Cubic CoZnCr4O8 from first principles

The starting structure is Materials Project mp-1215697.

VASP relaxed the atoms and the lattice in PBE+U, with PBE PAW potentials (O, Cr_pv, Co, Zn), a 520 eV cutoff, Gaussian smearing of 0.05 eV, U = 3.7 eV on Cr d, U = 3.32 eV on Co d and 5×5×5 k-points along the computed cell's own vectors. r2SCAN was run once at that geometry, with no U, from the same starting spins. Its potential for Cr has the 3p shell in the core. The spins are collinear and spin–orbit coupling is left out, so no moment has an orbital part. An atom's moment is the part within a sphere round it, so the atoms' moments needn't add up to the cell's. In a test, such moments on V to Ni lay typically 0.2 to 0.4 μB from measured ordered moments. In a test, a search of spin orders like the one below ended with antiparallel spins for three in four known antiferromagnets, and with parallel ones for seven in eight ferromagnets.

Computing times, on virtual CPUs of a shared Intel Xeon server
Method | k-points | Work | Runs | Total CPU time
PBE+U (VASP) | 5×5×5 | 1 cell of 28 atoms, relaxed | 6 | 6.2 h
r2SCAN (VASP) | 5×5×5 | 1 cell of 28 atoms, fixed geometry | 1 | 96 min
A total includes any relaxation, mostly from another method's geometry, and further runs for band edges, spin states, other properties or references, whose cells and meshes can differ.

The PBE+U formation energy is against the pure elements, each relaxed by the same method but with no U on Cr or Co. It includes the fitted corrections of Wang et al. (2021) that the Materials Project uses: −0.687 eV for each O, −1.999 eV for each Cr and −1.638 eV for each Co. In a test on known compounds, such values lay typically 0.05 eV per atom from measured enthalpies, and over 0.18 in one case of ten. It doesn't show whether the crystal is stable against other compounds.

The crystal is cubic (F-43m). Its 28-atom cell in extended XYZ format, in Å:
28
Lattice="-2.9966 5.1902 0 2.9966 5.1902 0 -2.9966 -1.7301 -9.7867" pbc="T T T"
O -2.997 1.73 -6.897
O -2.997 5.19 -2.004
O -2.997 0.159 -9.119
O -2.997 3.619 -4.226
O -1.636 2.515 -9.119
O -1.636 5.976 -4.226
O -4.357 2.515 -9.119
O -1.36 0.785 -4.226
O -2.997 5.19 -9.009
O 0 3.46 -4.115
O -2.997 6.763 -6.784
O 0 5.033 -1.891
O -4.359 4.404 -6.784
O -1.362 2.674 -1.891
O -1.634 4.404 -6.784
O -1.634 7.864 -1.891
Cr 0 1.733 -3.058
Cr 1.496 4.324 -3.058
Cr -1.496 4.324 -3.058
Cr -2.997 5.19 -5.508
Cr 0 3.46 -0.615
Cr -2.997 3.463 -7.951
Cr -1.501 6.054 -7.951
Cr -1.496 0.864 -7.951
Co 0 3.46 -6.117
Co 0 6.92 -1.223
Zn -2.997 5.19 0
Zn -2.997 1.73 -4.894

Spin moments in μB, in the same order of atoms:
PBE+U: −0.04 −0.04 −0.04 −0.04 −0.04 −0.04 −0.04 −0.04 −0.07 −0.07 −0.07 −0.07 −0.07 −0.07 −0.07 −0.07 2.96 2.96 2.96 2.96 2.96 2.96 2.96 2.96 −2.67 −2.67 0.02 0.02
r2SCAN: −0.01 −0.01 −0.01 −0.01 −0.01 −0.01 −0.01 −0.01 −0.06 −0.06 −0.06 −0.06 −0.06 −0.06 −0.06 −0.06 2.90 2.90 2.90 2.90 2.90 2.90 2.90 2.90 −2.59 −2.59 0.03 0.03

Net spin moment of the 28-atom cell: PBE+U gives 18.00 μB, r2SCAN gives 18.00 μB
Formation energy: PBE+U gives −2.201 eV/atom
Volume: PBE+U gives 10.87 Å³ per atom

In PBE+U the state given has antiparallel spins that don't cancel, and a gap at the computed k-points. Its spins started with sizes of 4 μB on Cr and 4 μB on Co. The crystal was first relaxed from a start with parallel spins, and two other patterns of signs were then tried at that geometry. The lower lay 22 meV per atom of Co or Cr below the first state, so it was relaxed in its turn and is the one given. The first had parallel spins, with a net moment of 30.00 μB for this cell. An order that wasn't tried may lie lower. The relaxation kept the symmetry of the atoms and their starting spins. Any distortions of under 0.02 Å were then averaged out. The crystal started in the space group R3m and ended in F-43m. That change may belong to this one state at 0 K, and need not be seen in a sample.